ZrHf2N4 (Pm)

ZrHf2N4 was modelled from GeSi2N4 (Pm; itself made from Si3N4 by substitution) by replacing Ge by Zr, then replacing Si by Hf.

How was it computed?
PBE: plane-wave DFT (our DFT code), gave the structure
HSE06@PBE: hybrid DFT (GPAW), at the PBE geometry
PET-OMat-S: machine-learned potential, relaxed for itself

Computing times, on virtual CPUs of a shared Intel Xeon (Granite Rapids) server
Method | k-points | One run
PBE (our DFT code) | 4×8×4 | 3.3 min on 2 CPUs
r2SCAN+D3(BJ)-ATM (our DFT code) | 4×8×4 | 3 min on 1 CPU
HSE06@PBE (GPAW) | 2×5×2 | not given
PET-OMat-S | n/a | under 1 s on 1 CPU
One run is the wall time to compute the 14-atom cell from scratch, at fixed geometry with those k-points, plus any analysis of its bands, orbitals and charges, which differs between methods.

What does the calculation predict?
Band gap (eV): PBE gives 2.22, HSE06@PBE gives 3.37
Formation energy (eV/atom): PBE gives −1.472, PET-OMat-S gives −1.604
Volume per atom (Å³): PBE gives 16.16, PET-OMat-S gives 16.13
Bulk modulus (GPa): PET-OMat-S gives 128

In PBE the gap is indirect; the valence edge is mainly N p; the conduction edge is mainly Hf d and Zr d.

What is known of its stability?
At 0 K, PET-OMat-S finds no imaginary vibration in a supercell of 28 atoms.

Where are the atoms?
data_ZrHf2N4
_symmetry_space_group_name_H-M 'Pm'
_symmetry_Int_Tables_number 6
_cell_length_a 8.14
_cell_length_b 3.631
_cell_length_c 8.517
_cell_angle_alpha 90
_cell_angle_beta 116.05
_cell_angle_gamma 90
loop_
_atom_site_label
_atom_site_fract_x
_atom_site_fract_y
_atom_site_fract_z
N1 0.7261 0 0.3462
N2 0.2755 0.5 0.6553
N3 0.6398 0 0.9809
N4 0.0139 0.5 0.2531
N5 0.6213 0.5 0.6471
N6 0.3851 0 0.3592
N7 0.358 0.5 0.0169
N8 0.9839 0 0.7439
Hf1 0.8789 0 0.214
Hf2 0.5394 0.5 0.8478
Hf3 0.7024 0 0.5778
Hf4 0.1188 0.5 0.7838
Zr1 0.2965 0.5 0.4224
Zr2 0.4605 0 0.1516